Relaxed structures: LaLuO3

In LaLuO3, every Lu atom was replaced by Sc or Y. Each began in the structure of LaLuO3, and the atoms and the lattice relaxed within its symmetry.

LaScO3 (P3m1), held on the lattice of LaLuO3, relaxed in PBEsol (VASP):
{"group": "P3m1", "cell": {"a": 3.729, "c": 5.855}, "sites": [["La", "1a", 0, 0, 0.7896], ["O", "1a", 0, 0, 0.3123], ["O", "1b", "1/3", "2/3", 0.9951], ["O", "1c", "2/3", "1/3", 0.6203], ["Sc", "1c", "2/3", "1/3", 0.2827]]}
